Cubic BaSrFeRuO6 from first principles

This crystal was derived from SrFeO3 (Pm-3m) by replacing 50% of the Fe by Ru in an ordered pattern, then making a 1 + 1 superlattice of Sr and Ba (111) planes.

Method
Structure relaxed by HSE06 in our DFT code. Also run on that structure: PBEsol+SOC (VASP). Relaxed separately: r2SCAN (our DFT code).

Computing times, on virtual CPUs of a shared AMD EPYC server
Method | k-points | One run
HSE06 (our DFT code) | 8×8×8 | 49 s on 16 CPUs
r2SCAN (our DFT code) | 8×8×8 | 1.8 min on 1 CPU
PBEsol+SOC (VASP) | 8×8×8 | not given
OFR2 (VASP) | 8×8×8 | not given
LAK (VASP) | 8×8×8 | not given
RPA@r2SCAN (VASP) | n/a | not given
PBEsol+DMFT (w2dynamics) | 8×8×8 | not given
One run is the wall time to compute the 10-atom cell from scratch, at fixed geometry with those k-points, plus any analysis of its bands, orbitals and charges, which differs between methods. The RPA's time for a cell covers about twenty starts of its program, on the primitive cell and several k-meshes, which count as one run. DMFT's k-points and times are for primitive cells, which can have fewer atoms, and one run covers its bands and all the iterations of its loop.

Bulk BaSrFeRuO6 (1 + 1 superlattice) was computed with parallel spins. At its relaxed geometry under PBEsol, one antiparallel start ends about 25 meV per magnetic atom lower, so the moment, gap and stability given are not the ground state's. That test may not hold for HSE06, which finds much larger moments. A review of the runs doubts the spin moment per atom, formation energy and volume per atom from PBEsol (VASP), as the run may have ended in a false, metastable or unconverged electronic or spin state.

Structure
Cubic, F-43m (No. 216), with a = 7.923 Å
O 24g (0.004, 1/4, 3/4)
Ru 4d (1/4, 1/4, 3/4)
Fe 4c (1/4, 1/4, 1/4)
Ba 4a (0, 0, 0)
Sr 4b (0, 0, 1/2)

Properties
Property | HSE06 | r2SCAN | PBEsol+SOC
Band gap (eV) | 1.48 | 0.21 | 0.00
Formation energy (eV/atom) | −2.050 | −2.186 | n/a
Spin moment per atom (μB) | 0.80 | 0.80 | 0.46
Volume per atom (Å³) | 12.44 | 12.56 | n/a

In our DFT code, PBEsol gives a spin moment per atom of 0.61 μB (while in VASP it gives 0.44 μB). The hybrid HSE06 in the program VASP has no result, as its spin state isn't that of the method which corrects for its k-mesh. Dynamical mean-field theory (PBEsol+DMFT in w2dynamics; U = 7.2 eV and J = 0.82 eV on Fe d; U = 4.8 eV and J = 0.62 eV on Ru d; a static U of 8 eV on O p) describes the paramagnet at 600 K. Such results depend on U and J, and a gap is typically 0.6 eV off. The paramagnet is an insulator, whose states are 45% Ru and Fe d just below the gap and 74% just above. It has a gap of about 0.9 eV and unscreened d moments of up to 4.6 μB.

Stability
At 0 K, the machine-learned potential PET-OMat-S finds no imaginary vibration in a supercell of 80 atoms. The RPA's numerical error is about 5 meV per atom in a crystal with a clear gap and 15 in one without (40 in a magnetic metal), or at times three times that, so it doesn't resolve smaller differences. Its formation energies count from magnetic elements whose own energies can be 0.1 to 0.2 eV per atom off. In RPA@r2SCAN (VASP), at the HSE06 geometry, this crystal's formation energy from the elements is −2.124 eV/atom.